Ta10CoRh (I4/mmm)

This crystal was derived from Ta5Rh (P4/mmm) by replacing 50% of the Rh by Co in an ordered pattern.

Method
r2SCAN: meta-GGA DFT (our DFT code), gave the structure
HSE06: hybrid DFT (our DFT code), relaxed for itself
PBEsol: plane-wave DFT (our DFT code), relaxed for itself

Computing times, on virtual CPUs of a shared Intel Xeon server
Method | k-points | One run
r2SCAN (our DFT code) | 7×7×7 | 3.4 min on 1 CPU
PBEsol (our DFT code) | 7×7×7 | 84 s on 1 CPU
r2SCAN+rVV10 (our DFT code) | 7×7×7 | 2.3 min on 1 CPU
HSE06 (our DFT code) | 7×7×7 | 4.2 min on 16 CPUs
One run is the wall time to compute the 12-atom cell from scratch, at fixed geometry with those k-points, plus any analysis of its bands, orbitals and charges, which differs between methods.

The properties listed below are for a state with no moment on Co. HSE06 tends to make a metal's bands too wide and its moments too large, so a GGA is often nearer to measurement. The density of states is a broadened average over interpolated bands, and can be 20% or more from the value at the Fermi level itself.

Structure
data_Ta10CoRh
_symmetry_space_group_name_H-M 'I4/mmm'
_symmetry_Int_Tables_number 139
_cell_length_a 4.575
_cell_length_b 4.575
_cell_length_c 19.487
_cell_angle_alpha 90
_cell_angle_beta 90
_cell_angle_gamma 90
loop_
_atom_site_label
_atom_site_fract_x
_atom_site_fract_y
_atom_site_fract_z
Co1 0 0 0.5
Rh1 0 0 0
Ta1 0 0.5 0.25
Ta2 0 0.5 0.078
Ta3 0 0 0.3364
Ta4 0 0 0.1643

Properties
Property | Method and value
Formation energy (eV/atom) | r2SCAN gives −0.089, HSE06 gives −0.081, PBEsol gives −0.106
Volume per atom (Å³) | r2SCAN gives 17.00, HSE06 gives 17.00, PBEsol gives 16.67
Bulk modulus (GPa) | PBEsol gives 220
Density of states within 0.4 eV of E_F (states/eV per atom) | r2SCAN gives 0.87, HSE06 gives 0.69, PBEsol gives 0.90
Shear modulus (GPa) | PBEsol gives 57

It has no band gap in r2SCAN, and the states at the Fermi level are mainly Ta d. It has none in HSE06 either. VdW-DF2 in the program VASP disagrees on the volume per atom, giving 18.28 Å³.

Stability
At 0 K, r2SCAN finds no imaginary vibration at the zone centre, though HSE06 finds it unstable, with imaginary vibration at the zone centre (down to 56i cm⁻¹). Its r2SCAN energy of mixing from Ta5Rh and Ta5Co in the P4/mmm structure is +6 meV/atom.